Tetragonal InGa2Sn from first principles

The starting structure is a calculated one from the Alexandria database (agm001205365).

The geometry is from r2SCAN (our DFT code, 500 eV cutoff) under symmetry constraints. Values from the hybrid HSE06 (our DFT code), PBEsol (our DFT code) and OFR2 (VASP) follow a separate relaxation.

Computing times, on virtual CPUs of a shared AMD EPYC server
Method | k-points | One run
r2SCAN (our DFT code) | 7×7×12 | 37 s on 1 CPU
r2SCAN (VASP) | 7×7×12 | not given
PBEsol (our DFT code) | 7×7×12 | 26 s on 1 CPU
r2SCAN (our DFT code, second run) | 7×7×12 | 20 s on 1 CPU
OFR2 (VASP) | 7×7×12 | not given
HSE06 (our DFT code) | 6×6×10 | 40 s on 4 CPUs
One run is the wall time to compute the 4-atom cell from scratch, at fixed geometry with those k-points, plus any analysis of its bands, orbitals and charges, which differs between methods.

The Fermi velocity is from interpolated bands, which at times puts it 10 to 20% too low. HSE06 tends to make a metal's bands too wide and its moments too large, so a GGA is often nearer to measurement. OFR2 is an orbital-free form of r2SCAN, made for metals, which takes the density's Laplacian in place of the kinetic energy density. The density of states is a broadened average over interpolated bands, and can be 20% or more from the value at the Fermi level itself.

{"space_group": "P4/mmm (No. 123)", "abc_angstrom": [5.371, 5.371, 3.134], "angles": [90, 90, 90], "sites": [["Ga", "2e", 0, 0.5, 0.5], ["In", "1a", 0, 0, 0], ["Sn", "1c", 0.5, 0.5, 0]]}

Formation energy (eV/atom): r2SCAN gives 0.164, HSE06 gives 0.118, PBEsol gives 0.040, OFR2 gives 0.125
Volume per atom (Å³): r2SCAN gives 22.61, HSE06 gives 23.04, PBEsol gives 22.08, OFR2 gives 22.01
Density of states at E_F (states/eV per atom): r2SCAN gives 0.42, HSE06 gives 0.40, PBEsol gives 0.45, OFR2 gives 0.44
Highest phonon at Γ (cm⁻¹): r2SCAN gives 125, HSE06 gives 125, PBEsol gives 133
Mean Fermi velocity (10⁵ m/s): r2SCAN gives 11.7, HSE06 gives 12.2, PBEsol gives 11.1, OFR2 gives 11.1

It has no band gap in r2SCAN. It has none in HSE06 either. With 10×10×16 k-points in place of 7×7×12, r2SCAN gives a mean Fermi velocity of 13.1 × 10⁵ m/s. The machine-learned potential PET-OMat-S has no result, as it relaxes the parent to another structure.

At 0 K, r2SCAN finds a vibration that is very soft or unstable. In r2SCAN it is unstable against its elements.